Crystal record: BaCu2TiSe4 (I222)

BaCu2TiSe4 was derived from BaCu2SnSe4 (I222) by replacing Sn by Ti.

How was it computed?
The geometry is from r2SCAN (VASP, 520 eV cutoff) under symmetry constraints. Single-point runs followed with the hybrid HSE06 (VASP). Values from PBEsol (Quantum ESPRESSO) and the machine-learned potential PET-OMAD-S follow a separate relaxation.

Computing times, on virtual CPUs of a shared Intel Xeon server
Method | k-points | One run
r2SCAN (VASP) | 5×5×5 | not given
r2SCAN (GPAW) | 5×5×5 | 3.4 min on 6 CPUs
PBEsol (Quantum ESPRESSO) | 5×5×5 | not given
rMS-RPBEl (VASP) | 5×5×5 | not given
HSE06 (VASP) | 3×3×3 | not given
PET-OMAD-S | n/a | under 1 s on 1 CPU
One run is the wall time to compute the 8-atom cell from scratch, at fixed geometry with those k-points, plus any analysis of its bands, orbitals and charges, which differs between methods.

A machine-learned potential finds that this structure, once disturbed, distorts and gains at least 38 meV per atom.

Where are the atoms?
Orthorhombic, I222 (No. 23), with a = 6.293 Å, b = 7.799 Å, c = 8.522 Å
Cu 4j (0, 1/2, 0.144)
Se 8k (0.212, 0.180, 0.331)
Ti 2c (0, 0, 1/2)
Ba 2a (0, 0, 0)

Ba has 8 Se at 3.41 to 3.42 Å; Ti has 4 Se at 2.41 Å.

What does the calculation predict?
Band gap (eV): r2SCAN gives 0.81, HSE06 gives 1.59, PBEsol gives 0.50
Formation energy (eV/atom): r2SCAN gives −1.118, PBEsol gives −0.908, PET-OMAD-S gives −0.905
Volume per atom (Å³): r2SCAN gives 26.14, PBEsol gives 24.62, PET-OMAD-S gives 24.47
Harmonic-mean electron mass (m_e): r2SCAN gives 0.999
Harmonic-mean hole mass (m_e): r2SCAN gives 0.52

In r2SCAN the gap is direct; the valence edge is mainly Cu d and Se p; the conduction edge is mainly Ti d.

What is known of its stability?
At 0 K, PET-OMAD-S finds it unstable, with imaginary vibration at the zone centre (down to 53i cm⁻¹).